Fe3Co2Ir2In (Pmmm)

Fe3Co2Ir2In was derived from Fe3Rh4In (Pmmm; itself made from FeRh by substitution) by replacing Rh by Ir, then replacing 50% of the Ir by Co in an ordered pattern.

We optimised the atoms and lattice with plane-wave PBEsol, keeping the symmetry. We then ran r2SCAN on the result.

Computing times, on virtual CPUs of a shared Intel Xeon (Granite Rapids) server
Method | k-points | One run
PBEsol | 12×9×4 | 84 s on 6 CPUs
r2SCAN | 12×9×4 | 3 min on 2 CPUs
One run is the wall time to compute the 8-atom cell from scratch, at fixed geometry with those k-points, plus any analysis of its bands, orbitals and charges, which differs between methods.

The density of states is a broadened average over interpolated bands, and can be 20% or more from the value at the Fermi level itself. The spins were started parallel, and another order may lie lower.

The crystal is orthorhombic, Pmmm (No. 47), with a = 2.977 Å, b = 4.171 Å, c = 8.444 Å. Its sites are Fe 2q (0, 0, 0.256), 1g (0, 1/2, 1/2); Co 1b (1/2, 0, 0), 1d (1/2, 0, 1/2); Ir 2t (1/2, 1/2, 0.266); In 1e (0, 1/2, 0).

Property | PBEsol | r2SCAN
Formation energy (eV/atom) | 0.089 | n/a
Spin moment per atom (μB) | 1.62 | 1.78
Volume per atom (Å³) | 13.11 | n/a
Density of states within 0.4 eV of E_F (states/eV per atom) | 0.78 | 0.41

It has no band gap in PBEsol, and the states at the Fermi level are mainly Fe d and Co d. The machine-learned potential SevenNet-l3i5 has no result, as it relaxes the crystal to another structure.

In PBEsol it is unstable against its elements.